Relaxed structures: CO2

Hydrostatic pressure was applied to CO2. The atoms and the lattice relaxed at each pressure.

CO2 (Pa-3), relaxed in r2SCAN+D4 (VASP):
{"group": "Pa-3", "cell": {"a": 5.442}, "sites": [["C", "4a", 0, 0, 0], ["O", "8c", 0.1237, 0.1237, 0.1237]]}

CO2 (Pa-3), at 2 GPa, relaxed in LDA (Quantum ESPRESSO):
{"group": "Pa-3", "cell": {"a": 5.122}, "sites": [["C", "4a", 0, 0, 0], ["O", "8c", 0.1309, 0.1309, 0.1309]]}

CO2 (Pa-3), at 4 GPa, relaxed in LDA (Quantum ESPRESSO):
{"group": "Pa-3", "cell": {"a": 5.029}, "sites": [["C", "4a", 0, 0, 0], ["O", "8c", 0.1333, 0.1333, 0.1333]]}

CO2 (Pa-3), at 8 GPa, relaxed in HSE06+D3 (VASP):
{"group": "Pa-3", "cell": {"a": 5.05}, "sites": [["C", "4a", 0, 0, 0], ["O", "8c", 0.1323, 0.1323, 0.1323]]}

CO2 (Pa-3), at 8 GPa, relaxed in rVV10 (our DFT code):
{"group": "Pa-3", "cell": {"a": 5.033}, "sites": [["C", "4a", 0, 0, 0], ["O", "8c", 0.1339, 0.1339, 0.1339]]}

CO2 (Pa-3), at 8 GPa, relaxed in r2SCAN+D3(BJ) (our DFT code):
{"group": "Pa-3", "cell": {"a": 5.008}, "sites": [["C", "4a", 0, 0, 0], ["O", "8c", 0.1332, 0.1332, 0.1332]]}

CO2 (Pa-3), at 8 GPa, relaxed in LDA (Quantum ESPRESSO):
{"group": "Pa-3", "cell": {"a": 4.902}, "sites": [["C", "4a", 0, 0, 0], ["O", "8c", 0.1365, 0.1365, 0.1365]]}

CO2 (Pa-3), at 8 GPa, relaxed in r2SCAN+D4 (VASP):
{"group": "Pa-3", "cell": {"a": 4.997}, "sites": [["C", "4a", 0, 0, 0], ["O", "8c", 0.1342, 0.1342, 0.1342]]}
